Relaxed structures: RbAg3Te2

One point defect at a time was put into RbAg3Te2: Ag vacancy; Te vacancy; H interstitial. The perfect cell has 36 atoms. Its lattice was held, and the atoms relaxed.

RbAg3Te2 (P-3m1), relaxed in HSE06:
{"group": "P-3m1", "cell": {"a": 6.101, "c": 7.151}, "sites": [["Ag", "3f", 0, 0.5, 0.5], ["Rb", "1a", 0, 0, 0], ["Te", "2d", "1/3", "2/3", 0.2187]]}

RbAg3Te2 (P-3m1), relaxed in PBEsol:
{"group": "P-3m1", "cell": {"a": 5.877, "c": 6.886}, "sites": [["Ag", "3f", 0, 0.5, 0.5], ["Rb", "1a", 0, 0, 0], ["Te", "2d", "1/3", "2/3", 0.204]]}

A neutral Ag vacancy in RbAg3Te2 (P-3m1), 36-atom cell, spin-polarized, relaxed in HSE06:
{"group": "C2/m", "cell": {"a": 10.567, "b": 18.303, "c": 14.302, "beta": 90.0}, "sites": [["Ag", "2c", 0, 0, 0.5], ["Ag", "4e", 0.25, 0.25, 0], ["Ag", "4f", 0.25, 0.25, 0.5], ["Ag", "4g", 0, 0.3364, 0], ["Ag", "4h", 0, 0.3347, 0.5], ["Ag", "8j", 0.2181, 0.0831, 0.9843], ["Ag", "8j", 0.2495, 0.0832, 0.5003], ["Rb", "4i", 0.005, 0.5, 0.7543], ["Rb", "8j", 0.0014, 0.1673, 0.7511], ["Te", "4i", 0.0933, 0, 0.1051], ["Te", "4i", 0.1666, 0, 0.6411], ["Te", "8j", 0.1645, 0.3331, 0.1409], ["Te", "8j", 0.1671, 0.3338, 0.6406]]}

A neutral Ag vacancy in RbAg3Te2 (P-3m1), 36-atom cell, spin-polarized, relaxed in PBEsol:
{"group": "C2/m", "cell": {"a": 10.18, "b": 17.632, "c": 13.772, "beta": 90.0}, "sites": [["Ag", "2c", 0, 0, 0.5], ["Ag", "4e", 0.25, 0.25, 0], ["Ag", "4f", 0.25, 0.25, 0.5], ["Ag", "4g", 0, 0.3343, 0], ["Ag", "4h", 0, 0.334, 0.5], ["Ag", "8j", 0.2383, 0.0838, 0.9865], ["Ag", "8j", 0.2496, 0.4164, 0.5024], ["Rb", "4i", 0.0253, 0.5, 0.77], ["Rb", "8j", 0.0018, 0.1633, 0.7475], ["Te", "4i", 0.0997, 0, 0.1052], ["Te", "4i", 0.1724, 0, 0.6462], ["Te", "8j", 0.1601, 0.3297, 0.1508], ["Te", "8j", 0.1654, 0.332, 0.649]]}

A neutral Ag vacancy in RbAg3Te2 (P-3m1), 36-atom cell, spin-polarized, relaxed in r2SCAN:
{"group": "C2/m", "cell": {"a": 10.245, "b": 17.745, "c": 14.487, "beta": 90.0}, "sites": [["Ag", "2c", 0, 0, 0.5], ["Ag", "4e", 0.25, 0.25, 0], ["Ag", "4f", 0.25, 0.25, 0.5], ["Ag", "4g", 0, 0.3359, 0], ["Ag", "4h", 0, 0.3346, 0.5], ["Ag", "8j", 0.2283, 0.0835, 0.9861], ["Ag", "8j", 0.2497, 0.0834, 0.4994], ["Rb", "4i", 0.0192, 0.5, 0.7644], ["Rb", "8j", 0.0027, 0.1656, 0.7488], ["Te", "4i", 0.0977, 0, 0.1063], ["Te", "4i", 0.1697, 0, 0.6424], ["Te", "8j", 0.1617, 0.3313, 0.1442], ["Te", "8j", 0.1668, 0.3332, 0.643]]}

A neutral Te vacancy in RbAg3Te2 (P-3m1), 36-atom cell, relaxed in HSE06:
{"group": "P31m", "cell": {"a": 10.567, "c": 14.302}, "sites": [["Ag", "3c", 0, 0.1484, 0.2752], ["Ag", "3c", 0, 0.1655, 0.7484], ["Ag", "6d", 0.1661, 0.5007, 0.2425], ["Ag", "6d", 0.1678, 0.4969, 0.754], ["Rb", "3c", 0, 0.6562, 0.9961], ["Rb", "3c", 0, 0.6765, 0.4929], ["Te", "1a", 0, 0, 0.6071], ["Te", "2b", "1/3", "2/3", 0.1012], ["Te", "2b", "1/3", "2/3", 0.6145], ["Te", "3c", 0, 0.3253, 0.8933], ["Te", "3c", 0, 0.355, 0.3877]]}

A neutral Te vacancy in RbAg3Te2 (P-3m1), 36-atom cell, relaxed in PBEsol:
{"group": "P31m", "cell": {"a": 10.18, "c": 13.772}, "sites": [["Ag", "3c", 0, 0.1523, 0.2529], ["Ag", "3c", 0, 0.1679, 0.7594], ["Ag", "6d", 0.1674, 0.5003, 0.7524], ["Ag", "6d", 0.1676, 0.496, 0.2388], ["Rb", "3c", 0, 0.6735, 0.4968], ["Rb", "3c", 0, 0.6881, 0.015], ["Te", "1a", 0, 0, 0.6122], ["Te", "2b", "1/3", "2/3", 0.0917], ["Te", "2b", "1/3", "2/3", 0.6038], ["Te", "3c", 0, 0.3423, 0.903], ["Te", "3c", 0, 0.343, 0.3889]]}

A neutral Te vacancy in RbAg3Te2 (P-3m1), 36-atom cell, relaxed in r2SCAN:
{"group": "P31m", "cell": {"a": 10.245, "c": 14.487}, "sites": [["Ag", "3c", 0, 0.152, 0.2532], ["Ag", "3c", 0, 0.1671, 0.7553], ["Ag", "6d", 0.1675, 0.4994, 0.7534], ["Ag", "6d", 0.1677, 0.4955, 0.242], ["Rb", "3c", 0, 0.6722, 0.496], ["Rb", "3c", 0, 0.6768, 0.0085], ["Te", "1a", 0, 0, 0.6129], ["Te", "2b", "1/3", "2/3", 0.1005], ["Te", "2b", "1/3", "2/3", 0.6107], ["Te", "3c", 0, 0.3359, 0.8972], ["Te", "3c", 0, 0.3423, 0.3865]]}

A neutral H interstitial in RbAg3Te2 (P-3m1), 36-atom cell, spin-polarized, relaxed in HSE06:
37
Lattice="9.1514 5.2836 0 9.1514 -5.2836 0 0 0 -14.3015" pbc="T T T"
Te 3.045 -1.753 -12.82
Te 9.149 -1.753 -12.82
Te 6.097 3.424 -12.683
Ag 10.712 -2.655 -10.851
Ag 10.633 2.628 -10.851
Ag 7.639 -2.64 -10.796
Ag 2.949 -0.04 -10.766
Ag 9.245 -0.04 -10.766
Ag 15.248 0.01 -10.795
Ag 13.706 2.644 -10.796
Ag 4.64 2.491 -10.554
Ag 7.553 2.491 -10.554
H 6.097 1.986 -9.576
Te 6.097 -3.512 -8.793
Te 11.992 -3.601 -8.718
Te 9.353 1.683 -8.718
Rb 6.097 0.014 -7.279
Rb 12.263 -0.075 -7.129
Rb 9.082 5.209 -7.129
Te 9.135 -1.803 -5.621
Te 6.097 3.46 -5.608
Te 12.21 3.48 -5.621
Ag 7.619 -2.689 -3.606
Ag 10.665 -2.687 -3.614
Ag 15.248 -0.053 -3.602
Ag 3.047 -0.046 -3.607
Ag 9.146 -0.046 -3.607
Ag 4.566 2.591 -3.597
Ag 7.627 2.591 -3.597
Ag 10.68 2.597 -3.614
Ag 13.726 2.594 -3.606
Te 3.029 1.716 -1.595
Te 9.165 1.716 -1.595
Te 15.248 1.709 -1.592
Rb 6.097 -0.027 -0.085
Rb 12.229 -0.051 -0.012
Rb 9.116 5.232 -0.012

A neutral H interstitial in RbAg3Te2 (P-3m1), 36-atom cell, spin-polarized, relaxed in PBEsol:
37
Lattice="8.8159 5.0899 0 8.8159 -5.0899 0 0 0 -13.7724" pbc="T T T"
Rb 11.797 -0.063 -13.754
Rb 8.766 5.027 -13.754
Te 2.951 -1.693 -12.448
Te 8.795 -1.693 -12.448
Te 5.873 3.273 -12.329
Ag 10.328 -2.553 -10.464
Ag 10.234 2.537 -10.464
Ag 7.363 -2.561 -10.389
Ag 2.864 -0.036 -10.375
Ag 8.883 -0.036 -10.375
Ag 14.689 -0.002 -10.414
Ag 13.199 2.529 -10.389
Ag 4.438 2.446 -10.172
Ag 7.309 2.446 -10.172
H 5.873 2.14 -9.115
Te 14.689 1.678 -8.367
Te 11.536 -3.474 -8.299
Te 9.026 1.616 -8.299
Rb 5.873 0.01 -7.065
Rb 11.83 -0.09 -6.833
Rb 8.732 5 -6.833
Te 8.792 -1.733 -5.529
Te 5.873 3.291 -5.481
Te 11.771 3.357 -5.529
Ag 7.338 -2.596 -3.486
Ag 10.268 -2.597 -3.498
Ag 2.927 -0.052 -3.476
Ag 8.819 -0.052 -3.476
Ag 14.689 -0.065 -3.471
Ag 10.295 2.493 -3.498
Ag 13.225 2.494 -3.486
Ag 4.394 2.483 -3.439
Ag 7.353 2.483 -3.439
Te 2.882 1.642 -1.433
Te 8.864 1.642 -1.433
Te 14.689 1.642 -1.444
Rb 5.873 -0.024 -0.133

A neutral H interstitial in RbAg3Te2 (P-3m1), 36-atom cell, spin-polarized, relaxed in r2SCAN:
37
Lattice="8.8725 5.1226 0 8.8725 -5.1226 0 0 0 -14.4872" pbc="T T T"
Rb 11.869 -0.059 -14.474
Rb 8.826 5.064 -14.474
Te 2.98 -1.696 -13.015
Te 8.843 -1.696 -13.015
Te 5.911 3.294 -12.877
Ag 10.386 -2.574 -11.013
Ag 10.308 2.549 -11.013
Ag 7.405 -2.57 -10.925
Ag 2.871 -0.038 -10.908
Ag 8.951 -0.038 -10.908
Ag 14.784 -0.001 -10.942
Ag 13.29 2.553 -10.925
Ag 4.466 2.448 -10.694
Ag 7.357 2.448 -10.694
H 5.911 2.055 -9.661
Te 14.784 1.692 -8.87
Te 11.583 -3.491 -8.809
Te 9.112 1.631 -8.809
Rb 5.911 0.024 -7.438
Rb 11.905 -0.09 -7.187
Rb 8.789 5.032 -7.187
Te 8.841 -1.739 -5.733
Te 5.911 3.317 -5.691
Te 11.853 3.383 -5.733
Ag 7.384 -2.61 -3.659
Ag 10.333 -2.61 -3.678
Ag 14.784 -0.063 -3.651
Ag 2.948 -0.048 -3.652
Ag 8.874 -0.048 -3.652
Ag 10.362 2.513 -3.678
Ag 13.311 2.512 -3.659
Ag 4.422 2.502 -3.622
Ag 7.4 2.502 -3.622
Te 14.784 1.649 -1.591
Te 2.903 1.661 -1.585
Te 8.919 1.661 -1.585
Rb 5.911 -0.017 -0.131
